Cubic YbPd4Cd from first principles

YbPd4Cd was derived from YbNi4Cd (F-43m) by replacing Ni by Pd.

Method
PBEsol: plane-wave DFT (our DFT code), gave the structure
HSE06: hybrid DFT (our DFT code), relaxed for itself
PBEsol+SOC: plane-wave DFT (VASP), at the PBEsol geometry

Computing times, on virtual CPUs of a shared Intel Xeon server
Method | k-points | One run
PBEsol (our DFT code) | 9×9×9 | 82 s on 1 CPU
PBEsol+SOC (VASP) | 9×9×9 | not given
r2SCAN (our DFT code) | 9×9×9 | 79 s on 1 CPU
HSE06 (our DFT code) | 7×7×7 | 1.8 min on 6 CPUs
One run is the wall time to compute the 6-atom cell from scratch, at fixed geometry with those k-points, plus any analysis of its bands, orbitals and charges, which differs between methods.

PBEsol+SOC: The 4f electrons are frozen in the core as in Yb2+, so there are no 4f levels or moments; the spins' axis needn't be the easy one; such a functional's orbital moments tend to be too small, by 30 to 50% in metallic Fe and Co and several times over in CoO. HSE06 tends to make a metal's bands too wide and its moments too large, so a GGA is often nearer to measurement. The density of states is a broadened average over interpolated bands, and can be 20% or more from the value at the Fermi level itself.

Properties
Property | Method and value
Formation energy (eV/atom) | PBEsol gives −0.534, HSE06 gives −0.588
Volume per atom (Å³) | PBEsol gives 17.28, HSE06 gives 18.11
Bulk modulus (GPa) | HSE06 gives 110
Density of states at E_F (states/eV per atom) | PBEsol gives 3.37, HSE06 gives 0.61, PBEsol+SOC gives 0.73

It has no band gap in PBEsol. It has none in HSE06 either. In VASP, PBEsol gives a density of states at E_F of 0.73 states/eV per atom.

Stability
At 0 K, PBEsol finds no imaginary vibration at the zone centre, though the machine-learned potential SevenNet-l3i5 finds a vibration that is very soft or unstable.

Structure
{"space_group": "F-43m (No. 216)", "abc_angstrom": [7.457, 7.457, 7.457], "angles": [90, 90, 90], "sites": [["Pd", "16e", 0.1246, 0.1246, 0.6246], ["Cd", "4c", 0.25, 0.25, 0.25], ["Yb", "4a", 0, 0, 0]]}